Relaxed structures: Ca2GeO4

In Ca2GeO4, one O atom in 16 (site 2 of 4) was replaced by N or Cl. All runs used one cell of 28 atoms, in which the atoms and the lattice relaxed.

N substituting for O (site 2 of 4) in Ca2GeO4 (P21/c), 1 in 16, spin-polarized, relaxed in PBEsol:
28
Lattice="5.8895 -0.0009 0.0719 -0.0015 8.3209 0.02 1.5484 0.0194 8.1581" pbc="T T T"
Ge 1.218 6.783 0.21
O 0.133 2.565 0.31
O 2.552 5.623 0.531
O 4.07 0.465 1.129
Ca 4.414 4.286 1.11
Ca 1.942 1.415 1.213
O 0.965 7.619 1.722
O 2.722 3.434 2.378
Ca 1.73 5.537 2.905
Ca 5.214 0.181 3.112
O 5.535 4.556 3.115
O 1.176 1.476 3.62
N 3.554 6.741 3.804
Ge 2.512 2.641 3.919
Ge 4.957 5.7 4.322
O 3.868 1.631 4.438
O 6.317 6.842 4.641
O 1.912 3.725 5.157
Ca 2.216 8.234 5.155
Ca 5.666 2.782 5.322
O 4.72 4.909 5.873
O 6.434 0.733 6.512
Ca 5.5 6.916 7.039
Ca 3.015 4.048 7.141
O 3.362 7.864 7.109
O 4.887 2.729 7.726
O 7.305 5.759 7.95
Ge 6.212 1.559 8.037

Cl substituting for O (site 2 of 4) in Ca2GeO4 (P21/c), 1 in 16, spin-polarized, relaxed in PBEsol:
28
Lattice="5.9328 0.0255 0.0959 0.0374 8.5614 -0.0692 1.5923 -0.0615 8.23" pbc="T T T"
O 0.207 2.726 0.209
Ge 1.222 6.935 0.151
O 2.393 5.668 0.645
Ca 4.418 4.452 1.094
Ca 2.025 1.572 1.19
O 4.159 0.766 1.277
O 0.917 8.163 1.334
O 2.812 3.416 2.425
Ca 1.649 5.301 3.029
Cl 3.275 7.368 2.984
Ca 5.451 0.254 3.134
O 5.506 4.572 3.178
O 1.297 1.487 3.762
Ge 2.674 2.622 3.983
Ge 4.88 5.699 4.432
O 3.998 1.638 4.603
O 6.196 6.989 4.561
O 2.047 3.826 5.115
Ca 2.335 8.49 5.228
Ca 5.827 2.811 5.449
O 5.004 4.894 6.031
O 6.579 0.673 6.69
O 3.491 7.627 6.929
Ca 5.669 7.028 6.972
Ca 3.123 4.138 7.178
O 5.014 2.744 7.779
O 7.336 5.888 8.064
Ge 6.371 1.609 8.166
